Computed properties of BaSrNi2N6 (Fm-3m)

BaSrNi2N6 was built from SrNiO3 (Pm-3m) by replacing 50% of the Sr by Ba in an ordered pattern, then replacing O by N.

How was it computed?
Our DFT code relaxed the cell in PBEsol, with our DFT code's soft PAW datasets, plane waves to 420 eV, Gaussian smearing of 0.1 eV. A copy was also relaxed with the hybrid HSE06 (our DFT code) and LDA+U (VASP; U = 5.3 eV on Ni d).

Computing times, on virtual CPUs of a shared AMD EPYC server
Method | k-points | One run
PBEsol (our DFT code) | 8×8×8 | 45 s on 1 CPU
LDA+U (VASP) | 8×8×8 | not given
r2SCAN (our DFT code) | 8×8×8 | 44 s on 1 CPU
TM (VASP) | 8×8×8 | not given
HSE06 (our DFT code) | 8×8×8 | 41 s on 16 CPUs
PBEsol+DMFT (w2dynamics) | 10×10×10 | not given
One run is the wall time to compute the 10-atom cell from scratch, at fixed geometry with those k-points, plus any analysis of its bands, orbitals and charges, which differs between methods. DMFT's k-points and times are for primitive cells, which can have fewer atoms, and one run covers its bands and all the iterations of its loop.

A machine-learned potential finds that this structure, once disturbed, distorts and gains at least 888 meV per atom. PBEsol: This metal's phonons change too much with the k-mesh or smearing to give. HSE06 tends to make a metal's bands too wide and its moments too large, so a GGA is often nearer to measurement. Bulk BaSrNi2N6 was computed with parallel spins. At its relaxed geometry under PBEsol, one antiparallel start ends about 140 meV per magnetic atom higher, and no other order was tried.

Where are the atoms?
data_BaSrNi2N6
_symmetry_space_group_name_H-M 'Fm-3m'
_symmetry_Int_Tables_number 225
_cell_length_a 7.805
_cell_length_b 7.805
_cell_length_c 7.805
_cell_angle_alpha 90
_cell_angle_beta 90
_cell_angle_gamma 90
loop_
_atom_site_label
_atom_site_fract_x
_atom_site_fract_y
_atom_site_fract_z
N1 0 0.25 0.25
Ni1 0.25 0.25 0.25
Ba1 0 0 0
Sr1 0 0 0.5

What does the calculation predict?
Property | Method and value
Formation energy (eV/atom) | PBEsol gives 0.706
Spin moment per atom (μB) | PBEsol gives 0.80, HSE06 gives 1.03, LDA+U gives 0.23
Volume per atom (Å³) | PBEsol gives 11.89
Bulk modulus (GPa) | PBEsol gives 135

It has no band gap in PBEsol, and the states at the Fermi level are mainly N p and Ni d. It has none in HSE06 either. Dynamical mean-field theory (PBEsol+DMFT in w2dynamics; U = 8.9 eV and J = 0.93 eV on Ni d; a static U of 6 eV on N p) describes the paramagnet at 600 K. Such results depend on U and J, and some true Mott insulators stay metals. The paramagnet is a Fermi liquid. It has a mass enhancement of 1.1 and no large unscreened d moment.

What is known of its stability?
At 0 K, PBEsol finds it unstable, with imaginary vibration at the zone centre (down to 126i cm⁻¹), though r2SCAN in our DFT code finds no imaginary vibration at the zone centre. In PBEsol it is unstable against its elements.